Relaxed structures: Co2Ni6Si3Ge

Hydrostatic pressure was applied to Co2Ni6Si3Ge. The atoms and the lattice relaxed at each pressure.

Co2Ni6Si3Ge (P3m1), unstable to distortion according to a learned potential, relaxed in rSCAN (VASP):
{"group": "P3m1", "cell": {"a": 3.886, "c": 9.889}, "sites": [["Co", "1a", 0, 0, 0.8844], ["Co", "1b", "1/3", "2/3", 0.2483], ["Ge", "1a", 0, 0, 0.6335], ["Ni", "1a", 0, 0, 0.3736], ["Ni", "1b", "1/3", "2/3", 0.0023], ["Ni", "1b", "1/3", "2/3", 0.4961], ["Ni", "1b", "1/3", "2/3", 0.7539], ["Ni", "1c", "2/3", "1/3", 0.1203], ["Ni", "1c", "2/3", "1/3", 0.618], ["Si", "1a", 0, 0, 0.1303], ["Si", "1c", "2/3", "1/3", 0.3663], ["Si", "1c", "2/3", "1/3", 0.8731]]}

Co2Ni6Si3Ge (P3m1), at 5 GPa, relaxed in PBEsol (VASP):
{"group": "P3m1", "cell": {"a": 3.862, "c": 9.77}, "sites": [["Co", "1a", 0, 0, 0.8842], ["Co", "1b", "1/3", "2/3", 0.2485], ["Ge", "1a", 0, 0, 0.6332], ["Ni", "1a", 0, 0, 0.3753], ["Ni", "1b", "1/3", "2/3", 0.0018], ["Ni", "1b", "1/3", "2/3", 0.4967], ["Ni", "1b", "1/3", "2/3", 0.7534], ["Ni", "1c", "2/3", "1/3", 0.1194], ["Ni", "1c", "2/3", "1/3", 0.6185], ["Si", "1a", 0, 0, 0.1307], ["Si", "1c", "2/3", "1/3", 0.3658], ["Si", "1c", "2/3", "1/3", 0.8725]]}

Co2Ni6Si3Ge (P3m1), at 10 GPa, relaxed in PBEsol (VASP):
{"group": "P3m1", "cell": {"a": 3.84, "c": 9.695}, "sites": [["Co", "1a", 0, 0, 0.8844], ["Co", "1b", "1/3", "2/3", 0.2485], ["Ge", "1a", 0, 0, 0.6333], ["Ni", "1a", 0, 0, 0.376], ["Ni", "1b", "1/3", "2/3", 0.0017], ["Ni", "1b", "1/3", "2/3", 0.4969], ["Ni", "1b", "1/3", "2/3", 0.7533], ["Ni", "1c", "2/3", "1/3", 0.119], ["Ni", "1c", "2/3", "1/3", 0.6183], ["Si", "1a", 0, 0, 0.1311], ["Si", "1c", "2/3", "1/3", 0.3656], ["Si", "1c", "2/3", "1/3", 0.872]]}

Co2Ni6Si3Ge (P3m1), at 15 GPa, relaxed in PBEsol (VASP):
{"group": "P3m1", "cell": {"a": 3.819, "c": 9.626}, "sites": [["Co", "1a", 0, 0, 0.8846], ["Co", "1b", "1/3", "2/3", 0.2485], ["Ge", "1a", 0, 0, 0.6335], ["Ni", "1a", 0, 0, 0.3765], ["Ni", "1b", "1/3", "2/3", 0.0017], ["Ni", "1b", "1/3", "2/3", 0.497], ["Ni", "1b", "1/3", "2/3", 0.7533], ["Ni", "1c", "2/3", "1/3", 0.1186], ["Ni", "1c", "2/3", "1/3", 0.6179], ["Si", "1a", 0, 0, 0.1315], ["Si", "1c", "2/3", "1/3", 0.3653], ["Si", "1c", "2/3", "1/3", 0.8715]]}

Co2Ni6Si3Ge (P3m1), at 15 GPa, relaxed in rSCAN (VASP):
{"group": "P3m1", "cell": {"a": 3.82, "c": 9.648}, "sites": [["Co", "1a", 0, 0, 0.8851], ["Co", "1b", "1/3", "2/3", 0.2483], ["Ge", "1a", 0, 0, 0.6335], ["Ni", "1a", 0, 0, 0.3759], ["Ni", "1b", "1/3", "2/3", 0.0016], ["Ni", "1b", "1/3", "2/3", 0.4969], ["Ni", "1b", "1/3", "2/3", 0.7535], ["Ni", "1c", "2/3", "1/3", 0.1184], ["Ni", "1c", "2/3", "1/3", 0.6181], ["Si", "1a", 0, 0, 0.1317], ["Si", "1c", "2/3", "1/3", 0.3656], ["Si", "1c", "2/3", "1/3", 0.8714]]}
